Relaxed structures from a DFT study of Nb on Al's site in Al2O3 (R-3c)

They can include metastable forms, forms that only their symmetry keeps from distorting, and reference structures, such as a clean host or a free molecule. Many lattices were held, and may come from another functional.

A supercell with the defect (31 Al, 1 Nb and 48 O atoms, charge -1, net moment 3 μB), relaxed in r2SCAN:
80
Lattice="-4.7539 -8.2341 0 -9.5079 0 0 -4.7539 -2.7447 -8.6536" pbc="T T T"
Al -14.262 -8.234 -8.409
Al -9.513 -8.206 -8.425
Al -11.859 -4.127 -8.425
Al -7.152 -4.135 -8.424
O -13.401 -9.58 -7.561
O -8.443 -9.396 -7.64
O -15.858 -8.306 -7.561
O -11.159 -8.342 -7.57
O -13.528 -6.816 -7.562
O -8.772 -6.725 -7.579
O -10.948 -5.508 -7.579
O -6.211 -5.493 -7.57
O -13.424 -4.459 -7.64
O -8.804 -4.232 -7.578
O -11.154 -2.631 -7.57
O -6.657 -2.612 -7.641
Nb -4.754 -2.746 -6.764
Al -11.888 -6.865 -6.731
Al -7.127 -6.863 -6.731
Al -9.509 -2.741 -6.731
Al -16.624 -9.587 -6.255
Al -11.91 -9.603 -6.255
Al -14.253 -5.513 -6.255
Al -9.508 -5.489 -6.256
O -14.978 -9.715 -5.396
O -12.624 -8.115 -5.396
O -7.861 -8.114 -5.397
O -15.185 -6.875 -5.396
O -10.43 -6.852 -5.405
O -12.604 -5.607 -5.397
O -7.867 -5.608 -5.405
O -10.228 -4.011 -5.405
O -8.06 -2.751 -5.396
O -10.341 -9.632 -5.285
O -5.505 -4.141 -5.285
O -12.678 -2.698 -5.285
Al -14.262 -8.235 -4.557
Al -9.513 -8.212 -4.549
Al -11.863 -4.125 -4.549
Al -7.148 -4.133 -4.549
Al -11.891 -6.862 -4.086
Al -7.129 -6.867 -4.086
Al -9.505 -2.74 -4.086
Al -4.754 -2.745 -4.098
O -8.787 -6.965 -3.252
O -11.147 -5.375 -3.252
O -8.591 -4.127 -3.253
O -10.981 -8.206 -3.204
O -6.208 -8.237 -3.238
O -13.537 -6.973 -3.238
O -6.42 -5.405 -3.204
O -3.823 -4.108 -3.236
O -11.124 -2.855 -3.203
O -6.4 -2.87 -3.235
O -8.78 -1.257 -3.238
O -4.039 -1.256 -3.236
Al -9.508 -5.49 -2.402
Al -4.742 -5.486 -2.407
Al -7.134 -1.385 -2.407
Al -2.386 -1.364 -2.407
Al -14.262 -8.234 -1.896
Al -9.526 -8.235 -1.93
Al -11.877 -4.101 -1.93
Al -7.122 -4.132 -1.931
O -12.611 -8.349 -1.067
O -7.887 -8.345 -1.132
O -10.238 -6.745 -1.088
O -5.482 -6.749 -1.067
O -12.79 -5.466 -1.132
O -8.057 -5.494 -1.088
O -10.23 -4.232 -1.088
O -5.476 -4.228 -1.08
O -7.847 -2.66 -1.133
O -3.11 -2.631 -1.08
O -10.431 -1.373 -1.067
O -5.676 -1.378 -1.08
Al -7.166 -6.873 -0.252
Al -11.878 -6.827 -0.251
Al -9.481 -2.769 -0.251
Al -4.754 -2.745 -0.234

A supercell with the defect (63 Al, 1 Nb and 96 O atoms, charge -1, net moment 3 μB), relaxed in r2SCAN:
160
Lattice="9.5079 -5.4894 -4.3268 0 10.9788 -4.3268 9.5079 5.4894 4.3268" pbc="T T T"
Nb 9.508 5.489 -6.768
Al 9.515 2.724 -6.255
Al 7.109 6.866 -6.255
Al 11.899 6.878 -6.255
O 8.58 1.353 -5.409
O 11.17 2.627 -5.403
O 6.197 5.481 -5.403
O 13.554 6.754 -5.409
O 6.389 8.361 -5.409
O 11.155 8.36 -5.403
O 8.758 4.098 -5.28
O 11.087 5.536 -5.28
O 8.678 6.834 -5.28
Al 9.513 0.007 -4.569
Al 4.757 8.226 -4.569
Al 14.253 8.235 -4.569
Al 7.113 4.101 -4.543
Al 11.908 4.11 -4.543
Al 9.502 8.257 -4.543
Al 9.5 -2.714 -4.1
Al 7.13 1.368 -4.083
Al 11.884 1.373 -4.096
Al 4.755 5.489 -4.096
Al 9.508 5.489 -4.086
Al 14.266 5.491 -4.083
Al 2.407 9.598 -4.1
Al 7.127 9.609 -4.083
Al 11.884 9.605 -4.096
Al 16.616 9.584 -4.1
O 10.581 -3.9 -3.315
O 10.234 -1.227 -3.255
O 12.805 0.004 -3.253
O 3.109 5.376 -3.253
O 3.328 8.218 -3.255
O 0.84 9.254 -3.315
O 14.961 9.477 -3.255
O 12.609 11.088 -3.253
O 17.102 11.114 -3.315
O 7.85 -2.846 -3.245
O 5.478 -1.249 -3.247
O 8.047 0 -3.242
O 5.479 1.262 -3.245
O 10.233 1.275 -3.249
O 7.835 2.832 -3.202
O 12.616 2.852 -3.244
O 5.669 4.116 -3.244
O 10.439 4.121 -3.217
O 15.183 4.114 -3.245
O 7.857 5.367 -3.217
O 12.646 5.369 -3.202
O 5.496 6.968 -3.249
O 10.227 6.98 -3.217
O 14.992 6.969 -3.242
O 12.794 8.224 -3.249
O 17.555 8.222 -3.245
O 8.043 8.267 -3.202
O 5.484 9.499 -3.242
O 10.238 9.5 -3.244
O 3.117 11.092 -3.245
O 7.861 11.092 -3.245
Al 7.128 -1.371 -2.4
Al 11.885 -1.376 -2.416
Al 4.753 2.746 -2.406
Al 14.26 2.744 -2.406
Al 9.504 2.751 -2.403
Al 2.374 6.863 -2.416
Al 7.138 6.862 -2.403
Al 11.881 6.855 -2.403
Al 16.639 6.859 -2.4
Al 4.756 10.981 -2.4
Al 9.509 10.978 -2.406
Al 14.264 10.98 -2.416
Al 4.753 0 -1.927
Al 9.507 0.007 -1.928
Al 14.247 0.001 -1.943
Al 2.385 4.129 -1.943
Al 7.135 4.118 -1.914
Al 11.882 4.121 -1.914
Al 16.638 4.116 -1.927
Al 4.76 8.231 -1.928
Al 9.506 8.23 -1.914
Al 14.256 8.23 -1.928
Al 11.891 12.338 -1.943
Al 7.132 12.352 -1.927
O 3.839 -1.376 -1.087
O 8.584 -1.355 -1.074
O 13.337 -1.366 -1.081
O 1.657 -0.111 -1.073
O 6.399 -0.104 -1.082
O 11.156 -0.105 -1.09
O 15.88 -0.112 -1.136
O 4.034 1.489 -1.09
O 8.782 1.484 -1.077
O 13.523 1.487 -1.1
O 18.282 1.491 -1.073
O 6.213 2.746 -1.075
O 10.962 2.746 -1.079
O 15.709 2.75 -1.09
O 1.47 2.771 -1.136
O 4.034 4.013 -1.1
O 8.78 4.006 -1.068
O 13.531 4.007 -1.075
O 18.287 4.013 -1.086
O 1.656 5.6 -1.081
O 6.405 5.601 -1.079
O 11.156 5.6 -1.068
O 15.906 5.594 -1.082
O 3.838 6.859 -1.09
O 8.587 6.861 -1.068
O 13.339 6.863 -1.077
O 6.402 8.12 -1.077
O 11.156 8.121 -1.079
O 15.896 8.112 -1.074
O 4.042 9.711 -1.074
O 8.779 9.715 -1.075
O 13.528 9.714 -1.09
O 6.217 10.978 -1.082
O 10.966 10.968 -1.1
O 8.78 12.229 -1.09
O 13.529 12.234 -1.081
O 6.396 13.831 -1.087
O 11.172 13.809 -1.136
O 8.583 15.088 -1.073
Al 2.392 1.413 -0.254
Al 11.882 1.372 -0.25
Al 16.595 1.365 -0.254
Al 4.755 5.491 -0.25
Al 11.886 9.604 -0.25
Al 9.536 13.689 -0.254
Al 7.136 1.371 -0.24
Al 9.508 5.489 -0.223
Al 14.26 5.495 -0.24
Al 7.127 9.603 -0.24
Al 9.509 2.745 0.242
Al 4.781 2.754 0.236
Al 14.24 2.764 0.236
Al 7.13 6.861 0.242
Al 11.884 6.862 0.242
Al 9.502 10.951 0.236
O 5.686 1.369 1.079
O 10.424 1.363 1.068
O 15.107 1.421 1.09
O 7.86 2.637 1.085
O 12.6 2.637 1.062
O 3.185 2.674 1.09
O 5.492 4.237 1.062
O 10.23 4.229 1.087
O 8.055 5.494 1.087
O 12.801 5.488 1.085
O 10.238 6.745 1.087
O 5.476 6.759 1.068
O 7.862 8.342 1.085
O 12.623 8.346 1.068
O 10.431 9.593 1.062
O 7.85 10.859 1.079
O 10.231 12.373 1.09
Al 7.127 4.128 1.921
Al 11.877 4.108 1.921
Al 9.519 8.232 1.921
Al 9.508 5.489 2.434

A supercell with the defect (31 Al, 1 Nb and 48 O atoms, charge -1, net moment 3 μB), relaxed in HSE06:
80
Lattice="-4.7509 -8.2288 0 -9.5018 0 0 -4.7509 -2.7429 -8.6486" pbc="T T T"
Al -14.254 -8.229 -8.406
Al -9.507 -8.201 -8.422
Al -11.852 -4.124 -8.422
Al -7.148 -4.132 -8.422
O -13.391 -9.574 -7.56
O -8.441 -9.396 -7.641
O -15.849 -8.301 -7.56
O -11.152 -8.336 -7.568
O -13.52 -6.809 -7.561
O -8.767 -6.721 -7.577
O -10.942 -5.504 -7.577
O -6.208 -5.489 -7.568
O -13.419 -4.451 -7.641
O -8.798 -4.229 -7.576
O -11.148 -2.63 -7.568
O -6.647 -2.61 -7.641
Nb -4.751 -2.744 -6.757
Al -11.881 -6.86 -6.731
Al -7.123 -6.859 -6.731
Al -9.503 -2.739 -6.731
Al -16.614 -9.582 -6.254
Al -11.901 -9.597 -6.254
Al -14.245 -5.508 -6.254
Al -9.502 -5.486 -6.254
O -14.969 -9.709 -5.396
O -12.615 -8.11 -5.396
O -7.856 -8.109 -5.398
O -15.176 -6.87 -5.396
O -10.424 -6.847 -5.405
O -12.597 -5.603 -5.397
O -7.862 -5.605 -5.405
O -10.221 -4.008 -5.405
O -8.055 -2.749 -5.397
O -10.332 -9.629 -5.286
O -5.501 -4.134 -5.287
O -12.674 -2.698 -5.286
Al -14.253 -8.229 -4.559
Al -9.508 -8.207 -4.551
Al -11.856 -4.121 -4.551
Al -7.143 -4.13 -4.551
Al -11.884 -6.857 -4.086
Al -7.124 -6.863 -4.086
Al -9.499 -2.738 -4.086
Al -4.751 -2.743 -4.094
O -8.782 -6.96 -3.254
O -11.141 -5.371 -3.254
O -8.585 -4.124 -3.255
O -10.974 -8.201 -3.205
O -6.205 -8.231 -3.24
O -13.528 -6.969 -3.239
O -6.415 -5.401 -3.205
O -3.821 -4.105 -3.236
O -11.118 -2.853 -3.204
O -6.396 -2.868 -3.236
O -8.774 -1.256 -3.24
O -4.037 -1.255 -3.236
Al -9.502 -5.486 -2.405
Al -4.739 -5.482 -2.41
Al -7.13 -1.384 -2.41
Al -2.385 -1.363 -2.41
Al -14.253 -8.229 -1.897
Al -9.521 -8.23 -1.931
Al -11.87 -4.098 -1.931
Al -7.117 -4.13 -1.931
O -12.604 -8.344 -1.07
O -7.883 -8.34 -1.135
O -10.233 -6.741 -1.09
O -5.478 -6.744 -1.071
O -12.782 -5.462 -1.135
O -8.052 -5.491 -1.09
O -10.223 -4.229 -1.09
O -5.473 -4.226 -1.082
O -7.842 -2.658 -1.136
O -3.108 -2.628 -1.082
O -10.426 -1.372 -1.07
O -5.673 -1.377 -1.082
Al -7.16 -6.87 -0.256
Al -11.872 -6.823 -0.255
Al -9.475 -2.766 -0.255
Al -4.751 -2.743 -0.238

A supercell with the defect (31 Al, 1 Nb and 48 O atoms, charge -1, net moment 3 μB), relaxed in PBEsol:
80
Lattice="-4.7727 -8.2666 0 -9.5455 0 0 -4.7727 -2.7555 -8.6721" pbc="T T T"
Al -14.319 -8.267 -8.429
Al -9.553 -8.242 -8.441
Al -7.176 -4.151 -8.441
Al -11.909 -4.139 -8.441
O -8.482 -9.445 -7.655
O -13.485 -4.466 -7.654
O -6.671 -2.62 -7.655
O -13.448 -9.618 -7.582
O -11.206 -8.373 -7.591
O -15.925 -8.344 -7.582
O -13.584 -6.836 -7.583
O -8.81 -6.752 -7.598
O -10.991 -5.527 -7.598
O -6.235 -5.518 -7.591
O -8.837 -4.25 -7.597
O -11.197 -2.639 -7.591
Al -11.937 -6.89 -6.752
Al -7.157 -6.892 -6.752
Al -9.545 -2.751 -6.752
Nb -4.773 -2.756 -6.773
Al -16.693 -9.629 -6.27
Al -11.952 -9.641 -6.27
Al -14.312 -5.53 -6.27
Al -9.546 -5.511 -6.27
O -15.037 -9.756 -5.412
O -12.672 -8.146 -5.412
O -7.891 -8.146 -5.412
O -15.248 -6.901 -5.411
O -10.473 -6.878 -5.42
O -12.655 -5.631 -5.412
O -7.898 -5.633 -5.42
O -10.267 -4.025 -5.42
O -8.093 -2.76 -5.412
O -10.375 -9.675 -5.305
O -5.527 -4.149 -5.305
O -12.735 -2.713 -5.305
Al -14.319 -8.267 -4.573
Al -9.55 -8.244 -4.566
Al -11.91 -4.142 -4.566
Al -7.178 -4.148 -4.566
Al -11.939 -6.89 -4.096
Al -7.156 -6.894 -4.096
Al -4.773 -2.756 -4.107
Al -9.543 -2.75 -4.096
O -8.821 -6.994 -3.262
O -11.193 -5.395 -3.262
O -8.624 -4.142 -3.263
O -6.231 -8.269 -3.248
O -11.021 -8.239 -3.216
O -13.591 -7.002 -3.247
O -6.447 -5.423 -3.216
O -3.838 -4.125 -3.247
O -11.17 -2.869 -3.215
O -6.426 -2.881 -3.246
O -8.816 -1.259 -3.248
O -4.056 -1.259 -3.247
Al -9.546 -5.511 -2.414
Al -4.763 -5.507 -2.419
Al -7.161 -1.389 -2.419
Al -2.395 -1.371 -2.418
Al -14.319 -8.267 -1.896
Al -9.562 -8.268 -1.934
Al -11.925 -4.119 -1.934
Al -7.151 -4.147 -1.934
O -12.658 -8.383 -1.073
O -7.916 -8.38 -1.135
O -10.277 -6.771 -1.094
O -5.505 -6.772 -1.074
O -12.845 -5.489 -1.135
O -8.091 -5.515 -1.093
O -10.27 -4.251 -1.094
O -5.498 -4.246 -1.086
O -7.878 -2.667 -1.135
O -3.122 -2.64 -1.087
O -10.476 -1.381 -1.074
O -5.7 -1.383 -1.086
Al -11.925 -6.855 -0.257
Al -7.193 -6.899 -0.257
Al -9.52 -2.78 -0.257
Al -4.773 -2.756 -0.242
